Monoclinic PdCo2Ni from first principles

PdCo2Ni was derived from IrCo2Ni (P21/m; itself made from Co by substitution) by replacing Ir by Pd.

Method
We optimised the atoms and lattice with plane-wave PBEsol in VASP, keeping the symmetry. We then ran r2SCAN (VASP) on the result. For comparison we relaxed it with the machine-learned potential PET-OMat-S.

Computing times, on virtual CPUs of a shared server
Method | k-points | One run
PBEsol (VASP) | 8×15×5 | 2.4 min on 8 CPUs
r2SCAN (VASP) | 8×15×5 | 9.4 min on 12 CPUs
PET-OMat-S | n/a | under 1 s on 1 CPU
One run is the wall time to compute the 8-atom cell from scratch, at fixed geometry with those k-points, plus any analysis of its bands, orbitals and charges, which differs between methods.

The density of states is a broadened average over interpolated bands, and can be 20% or more from the value at the Fermi level itself. Bulk PdCo2Ni was computed with parallel spins. At its relaxed geometry under PBEsol, one antiparallel start ends about 155 meV per magnetic atom higher, and no other order was tried.

Structure
The crystal is monoclinic, P21/m (No. 11), with a = 5.097 Å, b = 2.569 Å, c = 7.059 Å, β = 90.5°. Its sites are Co 2e (0.109, 1/4, 0.384), 2e (0.636, 1/4, 0.390); Ni 2e (0.126, 1/4, 0.864); Pd 2e (0.369, 3/4, 0.137).

Stability
At 0 K, PET-OMat-S finds no imaginary vibration in a supercell of 64 atoms. In PBEsol it is unstable against its elements.

Properties
Property | PBEsol | PET-OMat-S | r2SCAN
Formation energy (eV/atom) | 0.042 | 0.034 | n/a
Spin moment per atom (μB) | 1.09 | n/a | 1.19
Volume per atom (Å³) | 11.56 | 12.06 | n/a
Bulk modulus (GPa) | n/a | 183 | n/a
Density of states at E_F (states/eV per atom) | 0.97 | n/a | 0.76

It has no band gap in PBEsol, and the states at the Fermi level are mainly Co d and Ni d.